Relaxed structures: HfZrCr4

In HfZrCr4, a fraction x of the Cr atoms was replaced by Mo. Every composition used one cell of 6 atoms with 4 of these sites, and the atoms and the lattice relaxed.

HfZrCr4 (F-43m), relaxed in AM05 (VASP):
{"group": "F-43m", "cell": {"a": 7.019}, "sites": [["Cr", "16e", 0.1251, 0.1251, 0.6251], ["Hf", "4a", 0, 0, 0], ["Zr", "4c", 0.25, 0.25, 0.25]]}

HfZrCr4 (F-43m), relaxed in SG4 (VASP):
{"group": "F-43m", "cell": {"a": 7.035}, "sites": [["Cr", "16e", 0.1251, 0.1251, 0.6251], ["Hf", "4a", 0, 0, 0], ["Zr", "4c", 0.25, 0.25, 0.25]]}

HfZrCr4 (F-43m), relaxed in HSE03 (our DFT code):
{"group": "F-43m", "cell": {"a": 7.05}, "sites": [["Cr", "16e", 0.125, 0.125, 0.625], ["Hf", "4a", 0, 0, 0], ["Zr", "4c", 0.25, 0.25, 0.25]]}

HfZrCr3Mo (R3m), relaxed in PBEsol (our DFT code):
{"group": "R3m", "cell": {"a": 5.049, "c": 12.465}, "sites": [["Cr", "9b", 0.1667, 0.3334, 0.4583], ["Hf", "3a", 0, 0, 0.001], ["Mo", "3a", 0, 0, 0.6251], ["Zr", "3a", 0, 0, 0.2489]]}

HfZrCr2Mo2 (Imm2), relaxed in PBEsol (our DFT code):
{"group": "Imm2", "cell": {"a": 5.114, "b": 5.215, "c": 7.241}, "sites": [["Cr", "4c", 0.2499, 0, 0.375], ["Hf", "2a", 0, 0, 0.002], ["Mo", "4d", 0, 0.25, 0.6251], ["Zr", "2b", 0, 0.5, 0.2478]]}

HfZrCr2Mo2 (Imm2), relaxed in AM05 (VASP):
{"group": "Imm2", "cell": {"a": 5.108, "b": 5.208, "c": 7.233}, "sites": [["Cr", "4c", 0.25, 0, 0.375], ["Hf", "2a", 0, 0, 0.002], ["Mo", "4d", 0, 0.2501, 0.6251], ["Zr", "2b", 0, 0.5, 0.2478]]}

HfZrCr2Mo2 (Imm2), relaxed in SG4 (VASP):
{"group": "Imm2", "cell": {"a": 5.118, "b": 5.221, "c": 7.249}, "sites": [["Cr", "4c", 0.25, 0, 0.375], ["Hf", "2a", 0, 0, 0.0019], ["Mo", "4d", 0, 0.2501, 0.6251], ["Zr", "2b", 0, 0.5, 0.2479]]}

HfZrCr2Mo2 (Imm2), relaxed in HSE06 (our DFT code):
{"group": "Imm2", "cell": {"a": 5.101, "b": 5.292, "c": 7.239}, "sites": [["Cr", "4c", 0.2498, 0, 0.375], ["Hf", "2a", 0, 0, 0.0027], ["Mo", "4d", 0, 0.25, 0.6251], ["Zr", "2b", 0, 0.5, 0.247]]}

HfZrCr2Mo2 (Imm2), relaxed in HSE03 (our DFT code):
{"group": "Imm2", "cell": {"a": 5.103, "b": 5.294, "c": 7.241}, "sites": [["Cr", "4c", 0.2498, 0, 0.375], ["Hf", "2a", 0, 0, 0.0028], ["Mo", "4d", 0, 0.25, 0.6251], ["Zr", "2b", 0, 0.5, 0.2469]]}

HfZrCrMo3 (R3m), relaxed in PBEsol (our DFT code):
{"group": "R3m", "cell": {"a": 5.268, "c": 12.645}, "sites": [["Cr", "3a", 0, 0, 0.625], ["Hf", "3a", 0, 0, 0.9994], ["Mo", "9b", 0.1667, 0.3333, 0.4583], ["Zr", "3a", 0, 0, 0.2507]]}

HfZrMo4 (F-43m), relaxed in SG4 (VASP):
{"group": "F-43m", "cell": {"a": 7.521}, "sites": [["Hf", "4a", 0, 0, 0], ["Mo", "16e", 0.125, 0.125, 0.625], ["Zr", "4c", 0.25, 0.25, 0.25]]}
